Relaxed structures: MgLa2CoO6

In MgLa2CoO6, one Co atom in 4 was replaced by Rh or Ir. All runs used one cell of 40 atoms, in which the atoms and the lattice relaxed.

MgLa2CoO6 (R-3), spin-polarized, relaxed in r2SCAN+rVV10:
{"group": "R-3", "cell": {"a": 5.463, "c": 13.139}, "sites": [["Co", "3b", 0, 0, 0.5], ["La", "6c", 0, 0, 0.2508], ["Mg", "3a", 0, 0, 0], ["O", "18f", 0.0149, 0.5577, 0.2477]]}

Rh substituting for Co in MgLa2CoO6 (R-3), 1 in 4, spin-polarized, relaxed in PBEsol:
{"group": "R-3", "cell": {"a": 10.974, "c": 13.135}, "sites": [["Co", "9d", 0, 0.5, 0.5], ["La", "6c", 0, 0, 0.2509], ["La", "18f", 0.0085, 0.5049, 0.7492], ["Mg", "3a", 0, 0, 0], ["Mg", "9e", 0, 0.5, 0], ["O", "18f", 0.0018, 0.7216, 0.7594], ["O", "18f", 0.0136, 0.2272, 0.7471], ["O", "18f", 0.0437, 0.1638, 0.4161], ["O", "18f", 0.0674, 0.8935, 0.9149], ["Rh", "3b", 0, 0, 0.5]]}

Rh substituting for Co in MgLa2CoO6 (R-3), 1 in 4, spin-polarized, relaxed in r2SCAN+rVV10:
{"group": "R-3", "cell": {"a": 10.991, "c": 13.19}, "sites": [["Co", "9d", 0, 0.5, 0.5], ["La", "6c", 0, 0, 0.2484], ["La", "18f", 0.0084, 0.5041, 0.7485], ["Mg", "3a", 0, 0, 0], ["Mg", "9e", 0, 0.5, 0], ["O", "18f", 0.0051, 0.7256, 0.757], ["O", "18f", 0.0122, 0.2288, 0.7493], ["O", "18f", 0.048, 0.1654, 0.4166], ["O", "18f", 0.0649, 0.8925, 0.9149], ["Rh", "3b", 0, 0, 0.5]]}

Ir substituting for Co in MgLa2CoO6 (R-3), 1 in 4, spin-polarized, relaxed in r2SCAN:
{"group": "R-3", "cell": {"a": 11.032, "c": 13.264}, "sites": [["Co", "9d", 0, 0.5, 0.5], ["Ir", "3b", 0, 0, 0.5], ["La", "6c", 0, 0, 0.2449], ["La", "18f", 0.0127, 0.5084, 0.7477], ["Mg", "3a", 0, 0, 0], ["Mg", "9e", 0, 0.5, 0], ["O", "18f", 0.0028, 0.7233, 0.7574], ["O", "18f", 0.0111, 0.2266, 0.7486], ["O", "18f", 0.0448, 0.1622, 0.4175], ["O", "18f", 0.0664, 0.8941, 0.9153]]}

Ir substituting for Co in MgLa2CoO6 (R-3), 1 in 4, spin-polarized, relaxed in PBEsol:
{"group": "R-3", "cell": {"a": 10.981, "c": 13.156}, "sites": [["Co", "9d", 0, 0.5, 0.5], ["Ir", "3b", 0, 0, 0.5], ["La", "6c", 0, 0, 0.2477], ["La", "18f", 0.0121, 0.5079, 0.7485], ["Mg", "3a", 0, 0, 0], ["Mg", "9e", 0, 0.5, 0], ["O", "18f", 0.0004, 0.7208, 0.76], ["O", "18f", 0.0134, 0.2266, 0.7464], ["O", "18f", 0.0423, 0.1628, 0.4168], ["O", "18f", 0.0689, 0.8956, 0.9151]]}

Ir substituting for Co in MgLa2CoO6 (R-3), 1 in 4, spin-polarized, relaxed in r2SCAN+rVV10:
{"group": "R-3", "cell": {"a": 10.992, "c": 13.22}, "sites": [["Co", "9d", 0, 0.5, 0.5], ["Ir", "3b", 0, 0, 0.5], ["La", "6c", 0, 0, 0.2451], ["La", "18f", 0.0128, 0.5082, 0.7478], ["Mg", "3a", 0, 0, 0], ["Mg", "9e", 0, 0.5, 0], ["O", "18f", 0.0022, 0.724, 0.7579], ["O", "18f", 0.0117, 0.228, 0.748], ["O", "18f", 0.0456, 0.1627, 0.4173], ["O", "18f", 0.0678, 0.8958, 0.9152]]}
